Magnetic moments of Zr2Fe3Al (P63/mmc)

The starting structure is Materials Project mp-1215595.

VASP relaxed the atoms and the lattice in PBE, with PBE PAW potentials (Al, Fe_pv, Zr_sv), a 520 eV cutoff, Gaussian smearing of 0.1 eV and 6×6×3 k-points along the computed cell's own vectors. The spins are collinear and spin–orbit coupling is left out, so no moment has an orbital part. An atom's moment is the part within a sphere round it, so the atoms' moments needn't add up to the cell's. In a test, such moments on V to Ni lay typically 0.2 to 0.4 μB from measured ordered moments. In a test, a search of spin orders like the one below ended with antiparallel spins for three in four known antiferromagnets, and with parallel ones for seven in eight ferromagnets.

Computing times, on virtual CPUs of a shared server
Method | k-points | Work | Runs | Total CPU time
PBE (VASP) | 6×6×3 | 1 cell of 12 atoms, relaxed | 6 | 3.3 h
A total includes any relaxation, mostly from another method's geometry, and further runs for band edges, spin states, other properties or references, whose cells and meshes can differ.

The PBE formation energy is against the pure elements, each relaxed by the same method, and has no fitted corrections. In a test on known compounds, such values lay typically 0.05 eV per atom from measured enthalpies, and over 0.18 in one case of ten. It doesn't show whether the crystal is stable against other compounds.

Property | Method and value
Net spin moment of the 12-atom cell | PBE gives 6.70 μB
Formation energy | PBE gives −0.394 eV/atom
Volume | PBE gives 14.91 Å³ per atom

In PBE the state given has antiparallel spins that don't cancel, and no gap or one of under 0.1 eV. Its spins started with sizes of 3 μB on Fe. The crystal was first relaxed from a start with parallel spins, and two other patterns of signs were then tried at that geometry. The first state is the one given. The nearest other had antiparallel spins that cancel, and lay within 1 meV per atom of Fe of it, above or below. So small a difference leaves the true order open. The relaxation kept the symmetry of the atoms and their starting spins. Any distortions of under 0.02 Å were then averaged out.

The crystal is hexagonal (P63/mmc). Its 12-atom cell in POSCAR format:
Zr2Fe3Al
1.0
5.035 0 0
-2.5175 4.3605 0
0 0 8.1487
Al Fe Zr
2 6 4
Direct
0 0 0.5
0 0 0
0.8276 0.1724 0.25
0.8276 0.6553 0.25
0.3447 0.1724 0.25
0.1724 0.8276 0.75
0.1724 0.3447 0.75
0.6553 0.8276 0.75
0.3333 0.6667 0.4349
0.6667 0.3333 0.5651
0.6667 0.3333 0.9349
0.3333 0.6667 0.0651

Spin moments in μB, in the same order of atoms:
PBE: −0.03 −0.03 1.56 1.56 1.56 1.56 1.56 1.56 −0.36 −0.36 −0.36 −0.36